Computed properties of Mn4Al4Si3Ge (I4mm)

This crystal was modelled from MnAlGe (P4/nmm) by replacing 75% of the Ge by Si in an ordered pattern.

Method
VASP relaxed the cell in PBEsol, with PBE PAW potentials (Al, Si, Mn_pv, Ge_d), a 500 eV cutoff, Gaussian smearing of 0.1 eV. That geometry also served for r2SCAN (VASP). A copy was also relaxed with the machine-learned potential PET-OMat-S.

Computing times, on virtual CPUs of a shared Intel Xeon server
Method | k-points | One run
PBEsol (VASP) | 7×7×7 | not given
r2SCAN (VASP) | 7×7×7 | not given
PET-OMat-S | n/a | 1 s on 1 CPU
PBEsol+DMFT (w2dynamics) | 8×8×8 | 9 min on 8 CPUs
One run is the wall time to compute the 12-atom cell from scratch, at fixed geometry with those k-points, plus any analysis of its bands, orbitals and charges, which differs between methods. DMFT's k-points and times are for primitive cells, which can have fewer atoms, and one run covers its bands and all the iterations of its loop.

The formation energy's elemental references include antiferromagnetic fcc Mn. Bulk Mn4Al4Si3Ge was computed with parallel spins. At its relaxed geometry under PBEsol, one antiparallel start ends about 205 meV per magnetic atom higher, and no other order was tried.

Structure
The crystal is tetragonal (I4mm). Its primitive cell in extended XYZ format, in Å:
12
Lattice="-3.8054 3.8054 0 -3.8054 -3.8054 0 3.8054 0 5.7275" pbc="T T T"
Al -5.708 0 1.738
Al -1.903 0 1.738
Al 0 1.903 4.086
Al 0 -1.903 3.912
Mn 0 -3.768 5.712
Mn 0 -0.037 5.712
Mn 1.865 -1.903 5.712
Mn -1.865 -1.903 5.712
Si 1.903 0 4.249
Si -1.903 0 4.249
Si -3.805 1.903 1.4
Ge -3.805 -1.903 1.603

Properties
Formation energy (eV/atom): PBEsol gives −0.326, PET-OMat-S gives −0.304
Spin moment per atom (μB): PBEsol gives 0.53, r2SCAN gives 0.62
Volume per atom (Å³): PBEsol gives 13.82, PET-OMat-S gives 14.14
Bulk modulus (GPa): PET-OMat-S gives 134

It has no band gap in PBEsol, and the states at the Fermi level are mainly Mn d. Dynamical mean-field theory (PBEsol+DMFT in w2dynamics; U = 6 eV and J = 0.76 eV on Mn d) describes the paramagnet at 600 K. Such results depend on U and J. The paramagnet is a metal whose quasiparticles are damped, so its mass enhancement is rough. It has a mass enhancement of 3.3 and unscreened d moments of up to 1.5 μB.

Stability
At 0 K, PET-OMat-S finds no imaginary vibration in a supercell of 48 atoms.